Gd4Ni3Al16 (P4/mmm)

The starting structure is that of Dy4Co3Ga16 (P4/mmm), with Dy replaced by Gd, Ga replaced by Al, and Co replaced by Ni.

VASP relaxed the atoms and the lattice in PBE+U, with PBE PAW potentials (Al, Ni_pv, Gd), a 520 eV cutoff, Gaussian smearing of 0.1 eV, U = 6 eV on Gd f and 4×4×3 k-points along the computed cell's own vectors. The spins are collinear and spin–orbit coupling is left out, so no moment has an orbital part. An atom's moment is the part within a sphere round it, so the atoms' moments needn't add up to the cell's. In a test, a search of spin orders like the one below ended with antiparallel spins for three in four known antiferromagnets, and with parallel ones for seven in eight ferromagnets.

Computing times, on virtual CPUs of a shared Intel Xeon server
Method | k-points | Work | Runs | Total CPU time
PBE+U (VASP) | 4×4×3 | 1 cell of 23 atoms, relaxed | 6 | 9.9 h
A total includes any relaxation, mostly from another method's geometry, and further runs for band edges, spin states, other properties or references, whose cells and meshes can differ.

The PBE+U formation energy is against the pure elements, each relaxed by the same method, and has no fitted corrections. In a test on known compounds, such values lay typically 0.05 eV per atom from measured enthalpies, and over 0.18 in one case of ten. It doesn't show whether the crystal is stable against other compounds.

The crystal is tetragonal (P4/mmm). Its 23-atom cell in fractional coordinates:
a, b, c = 6.084, 6.084, 11.139 Å; α, β, γ = 90°, 90°, 90°
Al 0.2541 0.2541 0.6179
Al 0.7459 0.7459 0.6179
Al 0.7459 0.2541 0.6179
Al 0.2541 0.7459 0.6179
Al 0.7459 0.7459 0.3821
Al 0.2541 0.2541 0.3821
Al 0.2541 0.7459 0.3821
Al 0.7459 0.2541 0.3821
Al 0.2795 0.2795 0
Al 0.7205 0.7205 0
Al 0.7205 0.2795 0
Al 0.2795 0.7205 0
Al 0.5 0.5 0.8025
Al 0.5 0.5 0.1975
Al 0 0 0.7791
Al 0 0 0.2209
Ni 0.5 0 0.5
Ni 0 0.5 0.5
Ni 0 0 0
Gd 0.5 0 0.8087
Gd 0 0.5 0.8087
Gd 0.5 0 0.1913
Gd 0 0.5 0.1913

Spin moments in μB, in the same order of atoms:
PBE+U: 0.00 0.00 0.00 0.00 0.00 0.00 0.00 0.00 0.00 0.00 0.00 0.00 0.00 0.00 0.00 0.00 0.00 0.00 0.00 6.92 −6.92 −6.92 6.92

Net spin moment of the 23-atom cell: PBE+U gives 0.00 μB
Formation energy: PBE+U gives −0.464 eV/atom
Volume: PBE+U gives 17.92 Å³ per atom

In PBE+U the state given has antiparallel spins that cancel, and no gap or one of under 0.1 eV. Its spins started with sizes of 7 μB on Gd. The crystal was first relaxed from a start with the spin of Gd opposed to those of the 3d metals, and two other patterns of signs were then tried at that geometry. The lower lay 6 meV per atom of Gd below the first state, so it was relaxed in its turn and is the one given. The first had parallel spins, with a net moment of 28.39 μB for this cell. So small a difference leaves the true order open. The relaxation kept the symmetry of the atoms and their starting spins. Any distortions of under 0.02 Å were then averaged out.